Relaxed structures: HfO2

The outermost plane of O on both faces of a (001) film of HfO2 was replaced by S or Se. The film has 15 atoms in its cell. They relaxed, at the in-plane lattice that an earlier step gave it.

A (001) film of HfO2, about 13 Å thick, relaxed in PBE (VASP):
15
Lattice="4.0057 0 0 0 4.0057 0 0 0 24.5946" pbc="T T F"
O 0 0 6.509
Hf 0 2.003 7.052
O 2.003 2.003 7.535
O 0 2.003 9.125
Hf 2.003 2.003 9.643
O 2.003 0 10.161
O 2.003 2.003 11.787
Hf 2.003 0 12.297
O 0 0 12.807
O 2.003 0 14.434
Hf 0 0 14.952
O 0 2.003 15.469
O 0 0 17.06
Hf 0 2.003 17.543
O 2.003 2.003 18.086

A (001) film of HfO2, about 13 Å thick, with S for the outermost O, relaxed in PBE (VASP):
15
Lattice="4.0057 0 0 0 4.0057 0 0 0 24.6132" pbc="T T F"
S 0 0 5.664
Hf 0 2.003 7.013
O 2.003 2.003 7.548
O 0 2.003 9.124
Hf 2.003 2.003 9.653
O 2.003 0 10.168
O 2.003 2.003 11.799
Hf 2.003 0 12.307
O 0 0 12.814
O 2.003 0 14.446
Hf 0 0 14.96
O 0 2.003 15.489
O 0 0 17.065
Hf 0 2.003 17.6
S 2.003 2.003 18.949

A (001) film of HfO2, about 13 Å thick, with Se for the outermost O, relaxed in PBE (VASP):
15
Lattice="4.0057 0 0 0 4.0057 0 0 0 24.6132" pbc="T T F"
Se 0 0 5.457
Hf 0 2.003 7.009
O 2.003 2.003 7.545
O 0 2.003 9.126
Hf 2.003 2.003 9.654
O 2.003 0 10.168
O 2.003 2.003 11.799
Hf 2.003 0 12.307
O 0 0 12.814
O 2.003 0 14.446
Hf 0 0 14.96
O 0 2.003 15.487
O 0 0 17.069
Hf 0 2.003 17.604
Se 2.003 2.003 19.156
